Relaxed structures: MgLa2Pd3As4

In MgLa2Pd3As4, one Mg atom in 4 was replaced by Li, Ca or Cd. All runs used one cell of 40 atoms, in which the atoms and the lattice relaxed.

MgLa2Pd3As4 (P-4m2), relaxed in r2SCAN:
{"group": "P-4m2", "cell": {"a": 4.425, "c": 10.391}, "sites": [["As", "1c", 0.5, 0.5, 0.5], ["As", "1d", 0, 0, 0.5], ["As", "2g", 0, 0.5, 0.8567], ["La", "2g", 0, 0.5, 0.2654], ["Mg", "1a", 0, 0, 0], ["Pd", "1b", 0.5, 0.5, 0], ["Pd", "2g", 0, 0.5, 0.6145]]}

Li substituting for Mg in MgLa2Pd3As4 (P-4m2), 1 in 4, relaxed in r2SCAN:
{"group": "I-4m2", "cell": {"a": 8.863, "c": 20.572}, "sites": [["As", "2c", 0, 0.5, 0.25], ["As", "2d", 0, 0.5, 0.75], ["As", "4e", 0, 0, 0.2496], ["As", "8h", 0.2497, 0.2503, 0.25], ["As", "8i", 0, 0.2475, 0.9302], ["As", "8i", 0, 0.2502, 0.4288], ["La", "8i", 0, 0.2462, 0.1298], ["La", "8i", 0, 0.2516, 0.6325], ["Li", "2a", 0, 0, 0], ["Mg", "2b", 0, 0, 0.5], ["Mg", "4f", 0, 0.5, 0.5012], ["Pd", "8g", 0.2488, 0.2488, 0.5], ["Pd", "8i", 0, 0.2502, 0.307], ["Pd", "8i", 0, 0.2505, 0.8075]]}

Li substituting for Mg in MgLa2Pd3As4 (P-4m2), 1 in 4, relaxed in PBEsol:
{"group": "I-4m2", "cell": {"a": 8.755, "c": 20.443}, "sites": [["As", "2c", 0, 0.5, 0.25], ["As", "2d", 0, 0.5, 0.75], ["As", "4e", 0, 0, 0.2493], ["As", "8h", 0.2499, 0.2501, 0.75], ["As", "8i", 0, 0.2452, 0.9306], ["As", "8i", 0, 0.2503, 0.4287], ["La", "8i", 0, 0.247, 0.1294], ["La", "8i", 0, 0.2511, 0.6318], ["Li", "2a", 0, 0, 0], ["Mg", "2b", 0, 0, 0.5], ["Mg", "4f", 0, 0.5, 0.5014], ["Pd", "8g", 0.2491, 0.2491, 0.5], ["Pd", "8i", 0, 0.25, 0.308], ["Pd", "8i", 0, 0.2507, 0.809]]}

Ca substituting for Mg in MgLa2Pd3As4 (P-4m2), 1 in 4, relaxed in r2SCAN:
{"group": "I-4m2", "cell": {"a": 8.895, "c": 20.86}, "sites": [["As", "2c", 0, 0.5, 0.25], ["As", "2d", 0, 0.5, 0.75], ["As", "4e", 0, 0, 0.25], ["As", "8h", 0.2498, 0.2502, 0.25], ["As", "8i", 0, 0.2501, 0.4279], ["As", "8i", 0, 0.2605, 0.9257], ["Ca", "2a", 0, 0, 0], ["La", "8i", 0, 0.2514, 0.6329], ["La", "8i", 0, 0.2528, 0.1353], ["Mg", "2b", 0, 0, 0.5], ["Mg", "4f", 0, 0.5, 0.0006], ["Pd", "8g", 0.2468, 0.2468, 0.5], ["Pd", "8i", 0, 0.25, 0.3068], ["Pd", "8i", 0, 0.2504, 0.8051]]}

Ca substituting for Mg in MgLa2Pd3As4 (P-4m2), 1 in 4, relaxed in PBEsol:
{"group": "I-4m2", "cell": {"a": 8.789, "c": 20.701}, "sites": [["As", "2c", 0, 0.5, 0.25], ["As", "2d", 0, 0.5, 0.75], ["As", "4e", 0, 0, 0.2499], ["As", "8h", 0.2498, 0.2502, 0.25], ["As", "8i", 0, 0.2499, 0.4278], ["As", "8i", 0, 0.2593, 0.926], ["Ca", "2a", 0, 0, 0], ["La", "8i", 0, 0.251, 0.6323], ["La", "8i", 0, 0.2521, 0.1343], ["Mg", "2b", 0, 0, 0.5], ["Mg", "4f", 0, 0.5, 0.0007], ["Pd", "8g", 0.2469, 0.2469, 0.5], ["Pd", "8i", 0, 0.25, 0.3079], ["Pd", "8i", 0, 0.2507, 0.8064]]}

Cd substituting for Mg in MgLa2Pd3As4 (P-4m2), 1 in 4, relaxed in r2SCAN:
{"group": "I-4m2", "cell": {"a": 8.873, "c": 20.756}, "sites": [["As", "2c", 0, 0.5, 0.25], ["As", "2d", 0, 0.5, 0.75], ["As", "4e", 0, 0, 0.2501], ["As", "8h", 0.2497, 0.2503, 0.25], ["As", "8i", 0, 0.2502, 0.4279], ["As", "8i", 0, 0.2556, 0.9275], ["Cd", "2a", 0, 0, 0], ["La", "8i", 0, 0.2494, 0.633], ["La", "8i", 0, 0.2495, 0.1327], ["Mg", "2b", 0, 0, 0.5], ["Mg", "4f", 0, 0.5, 0.0008], ["Pd", "8g", 0.2453, 0.2453, 0.5], ["Pd", "8i", 0, 0.2495, 0.8068], ["Pd", "8i", 0, 0.2504, 0.3069]]}

Cd substituting for Mg in MgLa2Pd3As4 (P-4m2), 1 in 4, relaxed in PBEsol:
{"group": "I-4m2", "cell": {"a": 8.768, "c": 20.605}, "sites": [["As", "2c", 0, 0.5, 0.25], ["As", "2d", 0, 0.5, 0.75], ["As", "4e", 0, 0, 0.2501], ["As", "8h", 0.2497, 0.2503, 0.25], ["As", "8i", 0, 0.2499, 0.428], ["As", "8i", 0, 0.255, 0.9278], ["Cd", "2a", 0, 0, 0], ["La", "8i", 0, 0.2494, 0.6323], ["La", "8i", 0, 0.2495, 0.1318], ["Mg", "2b", 0, 0, 0.5], ["Mg", "4f", 0, 0.5, 0.0009], ["Pd", "8g", 0.2464, 0.2464, 0.5], ["Pd", "8i", 0, 0.2495, 0.8081], ["Pd", "8i", 0, 0.2504, 0.3081]]}
